Relaxed structures: W3Mo

The Mo and W atoms of W3Mo were arranged in different patterns on the sites that they share. All patterns used one cell of 8 atoms, and the atoms and the lattice relaxed.

W3Mo (P2/m), relaxed in PW91 (SIESTA):
{"group": "P2/m", "cell": {"a": 2.755, "b": 4.504, "c": 5.279, "beta": 100.04}, "sites": [["Mo", "1f", 0, 0.5, 0.5], ["W", "1e", 0.5, 0.5, 0], ["W", "2m", 0.2484, 0, 0.25]]}

W3Mo (C2/m), Immm order, relaxed in PBEsol (GPAW):
{"group": "C2/m", "cell": {"a": 5.449, "b": 8.912, "c": 3.148, "beta": 125.28}, "sites": [["Mo", "2b", 0, 0.5, 0], ["W", "2a", 0, 0, 0], ["W", "4h", 0, 0.25, 0.5]]}

W3Mo (C2/m), Immm order, relaxed in PW91 (SIESTA):
{"group": "C2/m", "cell": {"a": 5.508, "b": 9.009, "c": 3.182, "beta": 125.23}, "sites": [["Mo", "2a", 0, 0, 0], ["W", "2b", 0, 0.5, 0], ["W", "4h", 0, 0.25, 0.5]]}

W3Mo (P-1), relaxed in PBEsol (GPAW):
{"group": "P-1", "cell": {"a": 5.223, "b": 5.223, "c": 5.45, "alpha": 99.99, "beta": 99.97, "gamma": 117.11}, "sites": [["Mo", "2i", 0.2502, 0.0004, 0.3749], ["W", "2i", 0.2495, 0.9996, 0.8749], ["W", "2i", 0.2496, 0.4996, 0.625], ["W", "2i", 0.2505, 0.5005, 0.1251]]}

W3Mo (P-1), relaxed in PW91 (SIESTA):
{"group": "P-1", "cell": {"a": 5.279, "b": 5.279, "c": 5.513, "alpha": 99.99, "beta": 100.01, "gamma": 117.11}, "sites": [["Mo", "2i", 0.0004, 0.7501, 0.8749], ["W", "2i", 0.0005, 0.2505, 0.6251], ["W", "2i", 0.4995, 0.2495, 0.3749], ["W", "2i", 0.4997, 0.7496, 0.125]]}

W3Mo (C2/m), R-3m order, relaxed in PBEsol (GPAW):
{"group": "C2/m", "cell": {"a": 5.449, "b": 8.911, "c": 2.726, "beta": 109.42}, "sites": [["Mo", "2b", 0, 0.5, 0], ["W", "2a", 0, 0, 0], ["W", "4f", 0.25, 0.25, 0.5]]}

W3Mo (C2/m), R-3m order, relaxed in PW91 (SIESTA):
{"group": "C2/m", "cell": {"a": 5.508, "b": 9.007, "c": 2.757, "beta": 109.44}, "sites": [["Mo", "2a", 0, 0, 0], ["W", "2b", 0, 0.5, 0], ["W", "4f", 0.25, 0.25, 0.5]]}
